Relaxed structures: MoRe3S4Te4

In MoRe3S4Te4, one Te atom in 8 (next to 3 Re) was replaced by As, Sb or Bi. All runs used one cell of 24 atoms, in which the atoms and the lattice relaxed.

As substituting for Te (next to 3 Re) in MoRe3S4Te4 (R3m), 1 in 8, relaxed in PBE (VASP):
{"group": "R3m", "cell": {"a": 7.179, "c": 35.462}, "sites": [["As", "3a", 0, 0, 0.8282], ["Mo", "3a", 0, 0, 0.4517], ["Mo", "3a", 0, 0, 0.951], ["Re", "9b", 0.0719, 0.5359, 0.1819], ["Re", "9b", 0.074, 0.537, 0.6826], ["S", "3a", 0, 0, 0.064], ["S", "3a", 0, 0, 0.5627], ["S", "9b", 0.0121, 0.5061, 0.3117], ["S", "9b", 0.0143, 0.5072, 0.8115], ["Te", "3a", 0, 0, 0.3134], ["Te", "9b", 0.0023, 0.5011, 0.5607], ["Te", "9b", 0.0053, 0.5026, 0.0613]]}

Sb substituting for Te (next to 3 Re) in MoRe3S4Te4 (R3m), 1 in 8, relaxed in PBE (VASP):
{"group": "R3m", "cell": {"a": 7.254, "c": 35.172}, "sites": [["Mo", "3a", 0, 0, 0.0488], ["Mo", "3a", 0, 0, 0.5483], ["Re", "9b", 0.2043, 0.4087, 0.6503], ["Re", "9b", 0.2055, 0.411, 0.1509], ["S", "3a", 0, 0, 0.4355], ["S", "3a", 0, 0, 0.9354], ["S", "9b", 0.1711, 0.3421, 0.0213], ["S", "9b", 0.1721, 0.3441, 0.5214], ["Sb", "3a", 0, 0, 0.1798], ["Te", "3a", 0, 0, 0.6859], ["Te", "9b", 0.1696, 0.3391, 0.7732], ["Te", "9b", 0.1699, 0.3398, 0.2717]]}

Bi substituting for Te (next to 3 Re) in MoRe3S4Te4 (R3m), 1 in 8, relaxed in PBE (VASP):
{"group": "R3m", "cell": {"a": 7.285, "c": 35.064}, "sites": [["Bi", "3a", 0, 0, 0.1863], ["Mo", "3a", 0, 0, 0.0486], ["Mo", "3a", 0, 0, 0.548], ["Re", "9b", 0.2046, 0.4093, 0.65], ["Re", "9b", 0.2067, 0.4135, 0.1502], ["S", "3a", 0, 0, 0.4346], ["S", "3a", 0, 0, 0.935], ["S", "9b", 0.1704, 0.3407, 0.0211], ["S", "9b", 0.1712, 0.3425, 0.5209], ["Te", "3a", 0, 0, 0.6854], ["Te", "9b", 0.1705, 0.3411, 0.2716], ["Te", "9b", 0.1716, 0.3432, 0.7736]]}
